Computed properties of HfTi2VN4 (P3m1)

This crystal was built from HfTi2MoN4 (P3m1; itself made from HfN by substitution) by replacing Mo by V.

r2SCAN: meta-GGA DFT (our DFT code), gave the structure
PBEsol: plane-wave DFT (our DFT code), relaxed for itself

Computing times, on virtual CPUs of a shared AMD EPYC server
Method | k-points | One run
r2SCAN (our DFT code) | 14×14×3 | 50 s on 1 CPU
PBEsol (our DFT code) | 14×14×3 | 29 s on 1 CPU
revTPSS (VASP) | 14×14×3 | not given
mBEEF (VASP) | 14×14×3 | not given
HISS (our DFT code) | 11×11×3 | 65 s on 4 CPUs
HSE06 (our DFT code) | 11×11×3 | 62 s on 4 CPUs
One run is the wall time to compute the 8-atom cell from scratch, at fixed geometry with those k-points, plus any analysis of its bands, orbitals and charges, which differs between methods.

The resistivity is only the part that phonons cause in a perfect, ordered crystal, by the Boltzmann equation with harmonic phonons and no thermal expansion. In tests, half of 74 compounds measured 1.1 to 2 times r2SCAN's value, or 1.2 to 2.1 times PBEsol's, in part from their defects. A quarter measured more, carbides often several times as much, and a few about a third less than was computed. Spin-orbit coupling is left out, and can matter with Hf: in tests with Ta, W, Re, Ir and Pt, leaving it out put the resistivity 4 to 36% low. With a mean free path under about 3 nm a real metal's resistivity begins to saturate. That is left out, and may be why PBEsol puts titanium's and vanadium's about 25% high. Vanadium's is 60% high in r2SCAN, which makes its coupling too strong. The mean over directions is the inverse of the mean conductivity, and is near a polycrystal's value.

The crystal is trigonal (P3m1). Its primitive cell in fractional coordinates:
a, b, c = 2.942, 2.942, 10.443 Å; α, β, γ = 90°, 90°, 120°
N 0.3333 0.6667 0.0012
N 0.3333 0.6667 0.2372
N 0.3333 0.6667 0.5088
N 0.3333 0.6667 0.753
Ti 0 0 0.8737
Ti 0.6667 0.3333 0.6317
V 0.6667 0.3333 0.1188
Hf 0 0 0.3755

Property | Method and value
Formation energy (eV/atom) | r2SCAN gives −1.601, PBEsol gives −1.604
Volume per atom (Å³) | r2SCAN gives 9.78, PBEsol gives 9.59
Resistivity from phonons at 300 K (mean over directions), in μΩ cm | r2SCAN gives 91.0, PBEsol gives 57.9
Bulk modulus (GPa) | PBEsol gives 295

It has no band gap in r2SCAN. It has none in HISS or HSE06 either.

At 0 K, r2SCAN finds no imaginary vibration in a supercell of 400 atoms.